Relaxed structures from a DFT study of C on O's site in La2O3 (P-3m1)

They can include metastable forms and reference structures, such as a clean host or a free molecule. Learned potentials proposed many of the starting structures, and made any amorphous part.

A periodic cell (CLa24O35, charge -2), relaxed in r2SCAN:
60
Lattice="7.8705 0 -6.1266 -3.9353 6.8161 -6.1266 3.9353 6.8161 6.1266" pbc="T T T"
O 1.989 5.677 -8.246
O 5.898 5.697 -8.244
O 3.93 9.074 -8.247
La 3.95 4.516 -7.609
La 1.941 7.956 -7.608
La 5.93 7.977 -7.609
O 5.874 3.427 -6.114
C -3.932 6.817 -6.125
O 0.039 6.836 -6.115
O 3.939 6.816 -6.077
O 1.977 10.217 -6.13
O 5.906 10.184 -6.121
La 7.863 2.207 -4.623
La 3.932 2.267 -4.604
La -2.017 5.725 -4.621
La 1.966 5.7 -4.635
La 5.894 5.663 -4.633
La 0.008 9.094 -4.607
La 3.955 9.077 -4.631
La 7.884 9.08 -4.603
La 5.975 12.516 -4.621
O 3.921 4.545 -3.955
O 0.03 4.564 -3.963
O 7.846 4.557 -3.965
O 5.917 7.933 -3.954
O 1.981 7.965 -3.953
O 3.944 11.326 -3.968
O 5.849 1.15 -3.881
O -1.92 7.994 -3.88
O 7.891 11.298 -3.878
O -0.011 2.331 -2.248
O 3.937 2.304 -2.163
O 9.801 5.641 -2.243
O 1.963 5.695 -2.176
O 5.898 5.663 -2.174
O 0.035 9.076 -2.165
O 3.958 9.087 -2.178
O 7.845 9.068 -2.158
O 2.031 12.481 -2.247
La 1.912 1.118 -1.504
La 3.921 4.548 -1.498
La 7.876 4.531 -1.527
La -0.008 4.551 -1.52
La 5.908 7.931 -1.496
La 9.89 7.912 -1.507
La 1.986 7.967 -1.497
La 0.016 11.421 -1.506
La 3.953 11.36 -1.525
O 3.934 6.819 -0.053
O 1.97 3.449 -0.016
O 0.01 6.817 -0.001
O 7.837 6.801 -0.005
O 2.008 10.201 -0.012
O 5.899 10.225 -0.004
La 1.95 5.659 1.486
La 5.938 5.671 1.481
La 3.929 9.12 1.479
O 3.948 4.556 2.115
O 1.979 7.938 2.12
O 5.89 7.952 2.118

A periodic cell (CLa24O35, atomic moments summing to 1.1 μB), relaxed in r2SCAN:
60
Lattice="7.8705 0 -6.1266 -3.9353 6.8161 -6.1266 3.9353 6.8161 6.1266" pbc="T T T"
O 1.944 5.671 -8.264
O 5.917 5.664 -8.276
O 3.947 9.109 -8.276
La 3.928 4.553 -7.631
La 5.907 7.945 -7.622
La 1.992 7.953 -7.636
O 5.907 3.406 -6.123
C -3.931 6.815 -6.127
O 0.012 6.832 -6.112
O 3.938 6.816 -6.136
O 1.974 10.217 -6.129
O 5.903 10.214 -6.124
La 3.976 2.274 -4.637
La 7.9 2.312 -4.582
La -1.93 5.676 -4.581
La 1.977 5.672 -4.619
La 5.907 5.69 -4.618
La 0.006 9.065 -4.621
La 3.929 9.082 -4.615
La 7.867 9.106 -4.626
La 5.856 12.461 -4.579
O 5.935 1.119 -3.961
O 0.015 4.536 -3.954
O 3.945 4.548 -3.97
O 7.87 4.567 -3.961
O 1.976 7.94 -3.957
O 5.905 7.958 -3.962
O -1.954 7.952 -3.909
O 3.894 11.342 -3.939
O 7.869 11.373 -3.938
O 0.009 2.258 -2.189
O 3.985 2.289 -2.193
O 1.975 5.671 -2.167
O 5.903 5.689 -2.169
O 9.833 5.679 -2.217
O 0.011 9.064 -2.167
O 3.933 9.083 -2.161
O 7.863 9.097 -2.171
O 1.945 12.512 -2.169
La 2.022 1.172 -1.549
La 0.013 4.523 -1.502
La 3.948 4.547 -1.515
La 7.875 4.564 -1.506
La 1.973 7.938 -1.508
La 5.9 7.959 -1.51
La 9.809 7.957 -1.547
La -0.021 11.319 -1.548
La 3.905 11.355 -1.489
O 1.979 3.412 -0.013
O 0.008 6.816 0
O 3.937 6.819 0.007
O 7.867 6.806 -0.01
O 1.976 10.223 -0.001
O 5.899 10.226 -0.003
La 1.972 5.69 1.494
La 5.888 5.681 1.51
La 3.949 9.08 1.502
O 3.932 4.523 2.145
O 5.934 7.961 2.134
O 1.96 7.967 2.151

A periodic cell (CLa24O35, charge +2, atomic moments summing to 1.2 μB), relaxed in r2SCAN:
60
Lattice="7.8705 0 -6.1266 -3.9353 6.8161 -6.1266 3.9353 6.8161 6.1266" pbc="T T T"
O 1.904 5.682 -8.283
O 5.908 5.672 -8.336
O 3.875 9.119 -8.254
La 3.906 4.64 -7.663
La 1.931 7.955 -7.653
La 5.84 7.939 -7.633
O 5.911 10.206 -6.255
O 5.982 3.45 -6.181
O 3.94 6.806 -6.196
C 7.859 0.031 -6.135
O -0.053 6.876 -6.13
La 3.905 2.269 -4.653
La 1.973 5.646 -4.689
La -0.065 9.044 -4.656
La -1.929 5.693 -4.592
La 5.975 5.677 -4.612
La 3.932 9.039 -4.643
La 7.869 9.069 -4.61
La 5.817 12.477 -4.58
La 7.874 2.39 -4.524
O 3.973 4.531 -4.053
O 1.965 7.946 -4.062
O 5.893 1.149 -4.004
O -0.008 4.5 -4.039
O 5.915 7.938 -4.011
O -2.04 7.965 -3.96
O 3.874 11.324 -4.001
O 7.852 11.379 -4.033
O 8.042 4.665 -3.736
O 1.984 5.642 -2.267
O 0.019 2.265 -2.224
O 3.923 2.274 -2.237
O 5.886 5.685 -2.202
O -0.006 8.916 -2.242
O 3.937 9.052 -2.226
O 7.783 9.192 -2.202
O 1.955 12.444 -2.147
La 2.012 1.13 -1.59
La 0.015 4.537 -1.587
La 3.951 4.532 -1.598
La 1.993 7.886 -1.609
La 5.901 7.945 -1.518
La 9.738 8.256 -1.486
La 0.141 11.063 -1.474
La 3.925 11.297 -1.512
La 7.754 4.536 -1.364
O 10.853 6.27 -0.739
O 7.886 6.817 -0.156
O 5.868 3.503 -0.078
O 1.929 10.068 -0.094
O 1.949 3.464 -0.004
O 0.045 6.706 0.005
O 3.888 6.766 0.005
O 5.853 10.19 -0.007
La 1.969 5.681 1.266
La 3.918 9.027 1.499
La 5.793 5.621 1.559
O 5.906 7.896 2.112
O 3.799 4.529 2.293
O 1.918 7.846 2.285

A periodic cell (CLa24O35, charge +4), relaxed in r2SCAN:
60
Lattice="7.8705 0 -6.1266 -3.9353 6.8161 -6.1266 3.9353 6.8161 6.1266" pbc="T T T"
C 3.942 6.85 -11.81
O 3.96 9.081 -8.55
O 1.933 5.787 -8.429
O 5.898 5.781 -8.437
La 3.886 4.645 -7.693
La 2.05 7.968 -7.487
La 5.841 7.951 -7.429
O 2.069 3.505 -6.059
O 0.175 6.914 -6.095
O 3.916 6.878 -6.131
O 7.732 6.946 -6.146
O 1.926 10.062 -6.052
O 5.768 10.136 -6.038
O 5.961 3.564 -5.948
O -2.808 7.473 -5.389
O 6.805 0.683 -5.296
La 3.888 2.423 -4.767
La 7.936 2.791 -4.723
La -1.907 5.32 -4.657
La 0.094 9.105 -4.659
La 5.74 12.189 -4.668
La 1.963 5.687 -4.544
La 5.86 5.758 -4.52
La 3.861 9.048 -4.45
La 7.823 9.017 -4.53
O 7.835 11.299 -3.952
O 0.052 4.456 -3.905
O 3.92 4.587 -3.905
O 7.931 4.859 -3.856
O 1.941 7.931 -3.816
O 5.846 7.978 -3.808
O 3.821 11.297 -3.829
O 4.179 2.235 -2.393
O -0.203 9 -2.301
O 1.956 5.659 -2.051
O 5.882 5.667 -2.051
O 0.049 2.231 -1.981
O 9.945 5.696 -2.025
O 3.89 9.111 -1.981
O 7.842 9.137 -2.037
O 1.951 12.573 -2.011
La 2.175 1.214 -1.601
La 3.957 4.528 -1.504
La -0.034 4.611 -1.522
La 7.891 4.583 -1.495
La 9.76 7.987 -1.534
La 0.031 11.253 -1.545
La 3.957 11.407 -1.465
La 1.876 7.944 -1.443
La 5.851 7.955 -1.42
O 7.873 6.715 0.096
O 3.95 6.811 0.135
O 1.879 10.179 0.069
O 2.07 3.45 0.179
La 5.916 5.726 1.54
La 2.136 5.748 1.558
La 3.968 9.013 1.554
O 5.973 8.013 2.136
O 4.021 4.524 2.224
O 1.969 7.991 2.224

A periodic cell (CLa24O35, charge -1, atomic moments summing to 0.5 μB), relaxed in r2SCAN:
60
Lattice="7.8705 0 -6.1266 -3.9353 6.8161 -6.1266 3.9353 6.8161 6.1266" pbc="T T T"
O 1.974 5.681 -8.253
O 5.913 5.686 -8.252
O 3.944 9.095 -8.258
La 3.945 4.538 -7.613
La 1.969 7.963 -7.611
La 5.923 7.965 -7.611
O 1.966 3.412 -6.129
O 5.886 3.419 -6.109
C -3.929 6.816 -6.128
O 0.026 6.837 -6.113
O 3.947 6.821 -6.087
O 1.988 10.223 -6.126
O 5.914 10.205 -6.122
La 3.947 2.269 -4.614
La 7.871 2.26 -4.611
La -1.967 5.696 -4.607
La 1.978 5.691 -4.631
La 5.906 5.68 -4.625
La 0.003 9.084 -4.618
La 3.949 9.083 -4.626
La 7.881 9.099 -4.615
La 5.925 12.498 -4.609
O 3.937 4.546 -3.952
O 0.026 4.558 -3.959
O 7.864 4.554 -3.963
O 5.918 7.95 -3.953
O 1.979 7.96 -3.95
O 3.942 11.344 -3.964
O 5.886 1.142 -3.895
O -1.942 7.974 -3.894
O 7.886 11.341 -3.894
O -0.002 2.301 -2.226
O 3.947 2.291 -2.164
O 1.974 5.688 -2.173
O 5.905 5.675 -2.171
O 9.83 5.667 -2.229
O 0.023 9.08 -2.166
O 3.949 9.089 -2.173
O 7.858 9.086 -2.16
O 1.998 12.496 -2.227
La 1.962 1.143 -1.51
La 0.007 4.545 -1.507
La 3.937 4.547 -1.496
La 7.882 4.551 -1.514
La 5.908 7.944 -1.498
La 9.848 7.946 -1.513
La 1.981 7.959 -1.492
La 0.012 11.372 -1.516
La 3.939 11.361 -1.515
O 1.968 3.434 -0.013
O 0.012 6.824 0.005
O 3.938 6.821 -0.034
O 7.858 6.803 -0.005
O 2.001 10.219 -0.011
La 1.96 5.68 1.491
La 5.923 5.678 1.492
La 3.94 9.107 1.489
O 3.943 4.544 2.126
O 1.972 7.957 2.135
O 5.909 7.957 2.132

A periodic cell (CLa24O35, charge +1, atomic moments summing to 0.6 μB), relaxed in r2SCAN:
60
Lattice="7.8705 0 -6.1266 -3.9353 6.8161 -6.1266 3.9353 6.8161 6.1266" pbc="T T T"
O 1.939 5.691 -8.27
O 5.894 5.689 -8.337
O 3.868 9.118 -8.266
La 3.92 4.622 -7.647
La 1.909 7.966 -7.642
La 5.847 7.96 -7.647
O 3.974 6.808 -6.157
O 5.891 10.086 -6.183
O 6.041 3.479 -6.148
O -0.037 6.877 -6.141
La 1.975 5.668 -4.694
La -0.056 9.064 -4.659
La 3.86 2.255 -4.629
La 7.844 2.38 -4.566
La -1.972 5.687 -4.63
La 5.981 5.666 -4.614
La 3.974 9.029 -4.641
La 7.877 9.057 -4.588
La 5.856 12.492 -4.605
O -0.009 4.543 -4.055
O 1.968 7.964 -4.06
O 5.858 1.158 -3.975
O 3.968 4.526 -4.042
O 5.938 7.916 -3.957
O -2.047 7.971 -4.015
O 3.929 11.311 -4.008
O 7.845 11.348 -3.969
O 8.048 4.661 -3.743
O 0.02 2.335 -2.266
O 1.992 5.673 -2.275
O 3.881 2.263 -2.209
O 5.9 5.652 -2.198
O -0.007 8.945 -2.248
O 3.951 9.055 -2.212
O 2.022 12.429 -2.213
O 7.811 9.165 -2.146
La 3.941 4.529 -1.591
La 0.017 4.58 -1.593
La 1.995 7.914 -1.605
La 1.937 1.096 -1.54
La 5.91 7.922 -1.495
La 9.827 8.236 -1.455
La 0.162 11.15 -1.464
La 3.961 11.307 -1.531
La 7.79 4.532 -1.37
O 10.621 6.143 -0.859
O 5.902 3.496 -0.114
O 1.943 10.102 -0.065
O 1.947 3.504 -0.01
O 0.056 6.725 0.003
O 3.882 6.768 -0.031
O 7.727 6.789 -0.033
O 5.858 10.193 0.01
La 1.988 5.686 1.28
La 5.854 5.641 1.524
La 3.915 9.063 1.477
O 5.868 7.909 2.155
O 3.835 4.54 2.255
O 1.943 7.859 2.272
C 3.839 6.74 5.973

A periodic cell (CLa24O35, charge +3, atomic moments summing to 0.6 μB), relaxed in r2SCAN:
60
Lattice="7.8705 0 -6.1266 -3.9353 6.8161 -6.1266 3.9353 6.8161 6.1266" pbc="T T T"
C 3.924 6.848 -11.999
O 3.968 9.073 -8.524
O 1.952 5.78 -8.384
O 5.871 5.805 -8.397
La 3.895 4.607 -7.637
La 2.045 7.966 -7.48
La 5.842 7.974 -7.4
O 0.205 6.936 -6.092
O 3.912 6.9 -6.095
O 7.754 6.94 -6.134
O 2.07 3.494 -6.039
O 5.965 3.583 -5.963
O 1.923 10.062 -6.044
O 5.794 10.153 -6.031
O -2.774 7.48 -5.438
O 6.756 0.691 -5.303
La 3.891 2.399 -4.756
La 7.935 2.708 -4.722
La 0.081 9.1 -4.655
La -1.999 5.392 -4.631
La 5.813 12.23 -4.636
La 1.953 5.702 -4.546
La 5.867 5.734 -4.521
La 7.845 9.006 -4.494
La 3.879 9.067 -4.438
O 0.014 4.514 -3.938
O 3.911 4.572 -3.914
O 7.918 4.81 -3.875
O 7.83 11.245 -3.859
O 1.95 7.95 -3.803
O 5.855 7.968 -3.803
O 3.86 11.309 -3.82
O 4.161 2.222 -2.389
O -0.209 8.998 -2.299
O 0.053 2.313 -2.058
O 5.877 5.648 -2.07
O 1.952 5.671 -2.066
O 9.91 5.672 -2.078
O 3.901 9.114 -1.964
O 7.871 9.089 -1.987
O 1.984 12.559 -2.048
La 2.118 1.208 -1.584
La 3.943 4.524 -1.506
La -0.05 4.636 -1.534
La 7.895 4.583 -1.491
La 9.84 7.958 -1.506
La 0.03 11.287 -1.546
La 3.96 11.411 -1.453
La 5.866 7.926 -1.407
La 1.879 7.958 -1.436
O 7.836 6.68 0.086
O 3.948 6.792 0.098
O 1.846 10.201 0.064
O 2.07 3.457 0.157
La 2.113 5.731 1.546
La 5.933 5.715 1.542
La 3.963 9.062 1.541
O 5.955 8.013 2.116
O 4.017 4.524 2.212
O 1.997 7.98 2.208

A periodic cell (CLa24O35, charge +5, atomic moments summing to 0.6 μB), relaxed in r2SCAN:
60
Lattice="7.8705 0 -6.1266 -3.9353 6.8161 -6.1266 3.9353 6.8161 6.1266" pbc="T T T"
C 3.937 6.816 -11.787
O 2.021 5.7 -8.485
O 5.862 5.72 -8.485
O 3.929 9.032 -8.484
La 3.93 4.634 -7.45
La 2.052 7.914 -7.448
La 5.828 7.901 -7.443
O 3.932 6.812 -6.08
O 2.203 3.481 -6.047
O 5.894 3.593 -5.963
O 0.163 6.731 -5.965
O 7.692 6.981 -6.045
O 1.914 9.988 -6.042
O 5.75 10.129 -5.96
O 6.736 0.675 -5.343
O -2.783 7.463 -5.34
O 7.857 12.313 -5.339
La 7.893 2.7 -4.695
La -1.605 5.446 -4.695
La 5.522 12.303 -4.695
La 3.892 2.356 -4.621
La 7.818 9.007 -4.62
La 0.094 9.085 -4.618
La 2.041 5.656 -4.433
La 5.886 5.756 -4.434
La 3.879 9.037 -4.433
O 0.184 4.401 -3.808
O 3.974 4.543 -3.78
O 7.902 4.773 -3.809
O 1.949 7.918 -3.781
O 5.882 7.985 -3.782
O 3.721 11.274 -3.808
O 4.146 2.159 -2.259
O -0.201 8.965 -2.255
O 7.863 9.327 -2.262
O -0.029 2.225 -1.977
O 9.893 5.681 -1.974
O 1.942 12.544 -1.976
O 1.974 5.664 -1.947
O 5.914 5.693 -1.947
O 3.919 9.092 -1.947
La 2.068 1.203 -1.534
La 7.875 4.511 -1.47
La -0.028 4.557 -1.472
La 9.729 8.008 -1.533
La 0.008 11.242 -1.533
La 3.961 11.379 -1.47
La 3.98 4.509 -1.411
La 1.914 7.93 -1.411
La 5.912 8.009 -1.413
O 1.996 3.421 0.197
O 3.935 6.816 0.194
O 7.847 6.837 0.197
O 1.963 10.195 0.197
La 2.066 5.709 1.576
La 5.828 5.751 1.575
La 3.911 8.989 1.575
O 3.971 4.492 2.209
O 1.905 7.947 2.209
O 5.929 8.009 2.208

A periodic cell (CLa24O35, charge -2), relaxed in r2SCAN:
60
Lattice="7.8705 0 -6.1266 -3.9353 6.8161 -6.1266 3.9353 6.8161 6.1266" pbc="T T T"
O 1.975 5.61 -8.34
O 5.959 5.686 -8.263
C 3.934 9.088 -8.224
La 1.971 7.902 -7.66
La 5.945 7.988 -7.663
La 3.981 4.546 -7.635
O 5.788 3.438 -6.152
O -0.039 6.646 -6.126
O 3.898 6.605 -6.035
O 6.108 10.304 -6.035
La 3.935 9.088 -4.764
La 3.895 2.222 -4.611
La -1.917 5.669 -4.607
La 1.968 5.665 -4.643
La 5.823 5.655 -4.639
La 7.884 9.095 -4.642
La 0.019 9.169 -4.635
La 5.969 12.438 -4.635
La 7.876 2.272 -4.481
O 1.979 7.964 -4.056
O 5.886 7.954 -4.058
O 3.942 11.344 -4.061
O 5.852 1.079 -4.03
O 7.847 4.619 -4.027
O -1.889 7.933 -4.027
O 0.018 4.51 -3.883
O 3.895 4.481 -3.936
O 7.942 11.353 -3.925
O 3.934 9.085 -2.287
O 1.974 5.704 -2.197
O 5.838 5.71 -2.218
O 0.058 9.13 -2.216
O 7.845 9.08 -2.193
O 1.989 12.475 -2.196
O 3.904 2.221 -2.143
O 0 2.273 -2.074
O 9.809 5.729 -2.137
La 3.936 11.332 -1.554
La 1.951 1.088 -1.459
La 3.92 4.504 -1.516
La 0.04 4.556 -1.455
La 7.821 4.561 -1.537
La 1.988 7.963 -1.548
La 5.879 7.964 -1.549
La 9.809 7.987 -1.456
La -0.022 11.398 -1.507
O 2.052 3.495 -0.028
O 0.164 6.871 0.004
O 3.927 6.898 -0.003
O 7.743 6.928 0
O 2.043 10.184 -0.003
O 5.827 10.174 -0.005
O 0.037 13.516 -0.022
O 5.731 3.543 0.091
La 1.946 5.736 1.52
La 5.891 5.687 1.487
La 3.937 9.086 1.526
O 3.902 4.607 2.197
O 5.863 7.949 2.243
O 1.985 7.988 2.246

A periodic cell (CLa24O35), relaxed in r2SCAN:
60
Lattice="7.8705 0 -6.1266 -3.9353 6.8161 -6.1266 3.9353 6.8161 6.1266" pbc="T T T"
O 1.937 5.628 -8.293
O 5.93 5.628 -8.273
La 1.709 7.924 -7.684
La 3.937 4.584 -7.647
La 6.156 7.882 -7.635
C 3.933 8.765 -7.287
O 3.918 7.356 -6.601
O 6.035 3.371 -6.107
O -0.056 6.82 -6.127
O -3.905 6.851 -6.099
O 6.225 10.411 -5.995
La 7.877 2.179 -4.666
La 3.885 2.301 -4.704
La 1.862 5.659 -4.661
La 3.988 9.064 -4.711
La 6.076 5.59 -4.572
La -1.957 5.697 -4.615
La 0.019 9.159 -4.63
La 7.897 9.162 -4.615
La 5.918 12.489 -4.629
O 3.955 4.686 -4.211
O 2.012 7.938 -4.057
O 3.922 11.35 -4.059
O -0.014 4.524 -3.97
O 5.947 7.902 -4.026
O 5.871 1.165 -3.946
O -1.945 7.968 -3.896
O 7.908 11.417 -3.872
O 7.906 4.352 -3.799
O 3.803 2.38 -2.304
O 1.941 5.678 -2.266
O -0.03 2.227 -2.215
O 5.962 5.638 -2.195
O 0.151 9.122 -2.19
O 3.97 9.068 -2.172
O 7.866 9.155 -2.159
O 1.992 12.511 -2.191
O 9.786 5.663 -2.104
La 1.924 1.142 -1.571
La 3.936 4.6 -1.556
La 2.054 7.915 -1.563
La 3.908 11.315 -1.558
La 0.021 4.479 -1.505
La 5.936 7.918 -1.54
La 9.801 7.928 -1.521
La 0.007 11.386 -1.486
La 7.877 4.371 -1.392
O 3.915 6.792 -0.076
O 1.898 3.396 0.009
O 5.519 3.621 0.046
O 0.049 6.646 0.038
O 7.844 6.908 -0.019
O 1.99 10.245 0.038
O 5.853 10.208 0.005
La 5.857 5.672 1.475
La 3.906 9.073 1.466
La 1.926 5.639 1.567
O 5.869 7.955 2.117
O 3.879 4.59 2.238
O 1.943 7.918 2.17

A periodic cell (CLa24O35, atomic moments summing to 1.2 μB), relaxed in r2SCAN:
60
Lattice="7.8705 0 -6.1266 -3.9353 6.8161 -6.1266 3.9353 6.8161 6.1266" pbc="T T T"
O 1.944 5.642 -8.309
O 5.941 5.662 -8.299
C 3.938 9.088 -7.965
La 3.947 4.544 -7.624
La 1.821 7.861 -7.594
La 6.058 7.868 -7.596
O 0 6.818 -6.185
O 5.906 3.384 -6.125
O 3.938 6.592 -6.076
O 6.085 10.34 -6.071
La 3.932 9.089 -4.747
La 3.927 2.252 -4.619
La 7.872 2.27 -4.614
La -1.951 5.681 -4.619
La 2.001 5.652 -4.628
La 5.868 5.659 -4.624
La -0.001 9.127 -4.623
La 7.882 9.13 -4.63
La 5.939 12.479 -4.623
O 0.012 4.542 -3.972
O 1.984 7.954 -4.038
O 5.892 7.967 -4.041
O 3.928 11.343 -4.039
O 5.905 1.134 -3.926
O 3.941 4.49 -3.929
O 7.866 4.541 -3.928
O -1.966 7.954 -3.927
O 7.913 11.389 -3.931
O 3.901 2.245 -2.17
O -0.001 2.273 -2.191
O 1.977 5.689 -2.192
O 5.881 5.721 -2.184
O 9.833 5.721 -2.169
O 0.042 9.088 -2.181
O 3.935 9.086 -2.239
O 7.86 9.09 -2.194
O 1.97 12.485 -2.19
La 1.939 1.114 -1.521
La 0.034 4.532 -1.523
La 3.933 4.531 -1.498
La 7.862 4.717 -1.469
La 2.008 7.947 -1.546
La 5.887 7.994 -1.546
La 9.834 7.987 -1.52
La 3.91 11.324 -1.549
La -0.009 11.371 -1.493
O -0.001 6.812 -0.063
O 7.878 6.817 -0.059
O 0.019 0.018 0.002
O 1.942 3.414 0.001
O 3.912 6.841 -0.009
O 2.002 10.229 -0.015
O 5.89 10.188 -0.018
O 5.708 3.515 0.052
La 1.955 5.694 1.509
La 5.862 5.664 1.5
La 3.935 9.086 1.482
O 3.886 4.565 2.201
O 5.897 7.941 2.157
O 1.963 7.959 2.158

A periodic cell (CLa24O35, charge +2), relaxed in r2SCAN:
60
Lattice="7.8705 0 -6.1266 -3.9353 6.8161 -6.1266 3.9353 6.8161 6.1266" pbc="T T T"
O 5.847 5.47 -8.45
O 2.037 5.806 -8.205
La 6.229 7.696 -7.833
La 3.9 4.445 -7.711
La 1.902 8.104 -7.551
C 4.305 8.9 -7.033
O 4.218 7.535 -6.406
O 5.49 9.62 -6.419
O 2.053 3.44 -6.185
O 0.07 6.912 -6.231
O 7.789 0.044 -6.058
O 5.973 3.372 -6.139
O 7.847 6.69 -6.065
La 7.929 2.251 -4.769
La -2.072 5.571 -4.713
La 3.951 2.372 -4.623
La 1.862 5.677 -4.62
La 6.008 5.675 -4.551
La 7.882 8.974 -4.619
La 0.03 9.146 -4.649
La 3.946 9.145 -4.469
La 5.884 12.722 -4.51
O -0.026 4.511 -4.07
O 3.933 4.699 -4.108
O -1.944 7.893 -4.05
O 7.687 11.279 -4.097
O 2 7.943 -4.012
O 5.899 7.936 -3.859
O 3.983 11.452 -3.925
O 5.988 1.309 -3.807
O 7.841 4.399 -3.786
O 0.012 2.214 -2.21
O 3.892 2.385 -2.218
O 1.878 5.689 -2.23
O 5.904 5.699 -2.151
O 0.134 9.111 -2.211
O 7.903 9.068 -2.203
O 9.806 5.585 -2.051
O 1.953 12.493 -2.097
O 3.947 9.144 -2.03
La 2.013 1.153 -1.557
La -0.017 4.449 -1.572
La 3.898 4.641 -1.52
La 2.039 7.937 -1.503
La 9.841 7.895 -1.514
La 5.928 7.966 -1.457
La 0.023 11.334 -1.515
La 3.995 11.435 -1.475
La 7.788 4.567 -1.397
O 1.895 3.442 0.022
O 5.611 3.609 0.043
O 3.902 6.794 -0.013
O 7.929 6.834 0.016
O 1.894 10.167 0.071
La 5.864 5.686 1.542
La 3.904 9.033 1.48
La 1.924 5.595 1.571
O 5.931 7.972 2.126
O 1.949 7.869 2.174
O 3.904 4.579 2.259

A periodic cell (CLa24O35, charge +2, atomic moments summing to 1.2 μB), relaxed in r2SCAN:
60
Lattice="7.8705 0 -6.1266 -3.9353 6.8161 -6.1266 3.9353 6.8161 6.1266" pbc="T T T"
O 5.907 5.642 -8.241
O 1.932 5.688 -8.225
La 3.909 4.535 -7.653
La 1.563 7.946 -7.67
La 6.296 7.84 -7.625
C 3.941 8.59 -7.297
O 3.914 7.442 -6.606
O -0.093 6.884 -6.189
O 7.879 0.05 -6.089
O 1.972 3.416 -6.128
O 6.046 3.358 -6.103
O 6.087 10.342 -6.066
La 7.884 2.196 -4.711
La 3.893 2.329 -4.709
La 1.877 5.646 -4.64
La 6.093 5.571 -4.554
La -1.993 5.699 -4.598
La 0.02 9.13 -4.624
La 3.992 9.137 -4.571
La 7.887 9.147 -4.614
La 5.914 12.528 -4.582
O 3.978 4.697 -4.199
O 2.043 7.927 -4.058
O -0.026 4.55 -4.003
O 5.919 7.892 -4.032
O 3.927 11.381 -3.996
O 5.868 1.194 -3.888
O 7.87 11.4 -3.886
O -1.952 7.977 -3.837
O 7.913 4.333 -3.741
O -0.045 2.236 -2.267
O 3.752 2.394 -2.323
O 1.951 5.659 -2.268
O 5.978 5.654 -2.18
O 0.181 9.102 -2.189
O 3.984 9.093 -2.159
O 7.861 9.133 -2.165
O 1.961 12.509 -2.201
O 9.816 5.672 -2.145
La 1.881 1.136 -1.596
La 3.951 4.609 -1.559
La 9.812 7.935 -1.551
La 0.022 4.468 -1.539
La 2.083 7.888 -1.547
La 5.935 7.923 -1.524
La 3.884 11.349 -1.504
La 0.008 11.367 -1.494
La 7.915 4.555 -1.368
O 3.915 6.765 -0.099
O 7.904 6.785 -0.076
O 1.851 3.376 0.014
O 5.634 3.488 -0.033
O 0.046 6.681 -0.02
O 1.968 10.274 0.035
La 1.943 5.62 1.546
La 5.853 5.67 1.492
La 3.894 9.08 1.45
O 1.93 7.91 2.123
O 5.878 7.94 2.054
O 3.893 4.555 2.196

A periodic cell (CLa24O35, charge +4), relaxed in r2SCAN:
60
Lattice="7.8705 0 -6.1266 -3.9353 6.8161 -6.1266 3.9353 6.8161 6.1266" pbc="T T T"
O 5.289 8.678 -9.602
C 4.508 9.493 -8.942
O 5.911 5.84 -8.449
O 1.897 5.809 -8.195
La 2.07 8.08 -7.704
La 3.935 4.623 -7.619
La 5.998 7.852 -7.269
O 2.038 3.445 -6.165
O 3.945 6.979 -6.23
O 2.025 10.098 -6.161
O 5.947 3.6 -6.089
O 7.793 6.536 -6.072
O 5.931 10.218 -6.099
O 7.833 13.512 -6.113
O -0.309 7.001 -5.953
La 7.721 2.157 -5.455
La 3.978 2.325 -4.665
La -2.011 5.587 -4.718
La 1.978 5.678 -4.649
La -0.002 9.04 -4.587
La 7.863 9.163 -4.571
La 6.003 5.591 -4.451
La 3.924 9.046 -4.517
La 5.937 12.578 -4.509
O 0.008 4.514 -4.061
O 6.097 1.278 -3.982
O 3.976 4.616 -3.973
O 5.923 7.891 -3.955
O 3.938 11.367 -3.997
O 1.957 7.936 -3.925
O 7.819 11.382 -3.869
O 7.972 3.713 -3.488
O 4.008 2.269 -2.256
O 9.718 5.575 -2.278
O 1.977 5.662 -2.22
O 7.883 9.127 -2.169
O 1.945 12.474 -2.183
O -0.042 2.221 -2.07
O 6.016 5.649 -2.081
O -0.027 8.959 -2.12
O 3.93 9.079 -2.073
La -0.038 4.616 -1.675
La 9.739 7.811 -1.714
La 2.076 1.123 -1.644
La 3.939 4.538 -1.52
La 1.974 7.896 -1.504
La 5.947 7.988 -1.485
La -0.058 11.29 -1.528
La 3.921 11.356 -1.522
La 7.895 4.657 -1.059
O 1.978 3.38 -0.016
O 7.993 6.855 -0.035
O 3.851 6.664 0.074
O 1.886 10.308 0.09
La 2.027 5.584 1.425
La 3.921 9.064 1.478
La 5.84 5.67 1.565
O 1.939 7.89 2.067
O 5.925 7.965 2.076
O 3.936 4.471 2.182
